Relaxed structures: CoGe

The crystal structure of CoGe was changed from C2/m to zinc blende, P213 or wurtzite. The composition was held, and the atoms and the lattice relaxed within each structure's symmetry.

CoGe (P63/mmc), unstable to distortion according to a learned potential, relaxed in PBEsol (VASP):
{"group": "P6_3/mmc", "cell": {"a": 3.997, "c": 4.582}, "sites": [["Co", "2d", "1/3", "2/3", 0.75], ["Ge", "2c", "1/3", "2/3", 0.25]]}
